Relaxed structures: TaVO5

In TaVO5, every O atom was replaced by S or Se. Each began in the structure of TaVO5, and the atoms and the lattice relaxed within its symmetry.

TaVO5 (P-1), relaxed in PBEsol (VASP):
{"group": "P-1", "cell": {"a": 4.764, "b": 5.392, "c": 6.549, "alpha": 102.14, "beta": 109.26, "gamma": 91.45}, "sites": [["O", "2i", 0.117, 0.7493, 0.0187], ["O", "2i", 0.1417, 0.633, 0.4117], ["O", "2i", 0.2852, 0.1283, 0.4087], ["O", "2i", 0.3406, 0.0297, 0.7831], ["O", "2i", 0.4472, 0.5065, 0.7775], ["Ta", "2i", 0.079, 0.7365, 0.7133], ["V", "2i", 0.4035, 0.7631, 0.2761]]}
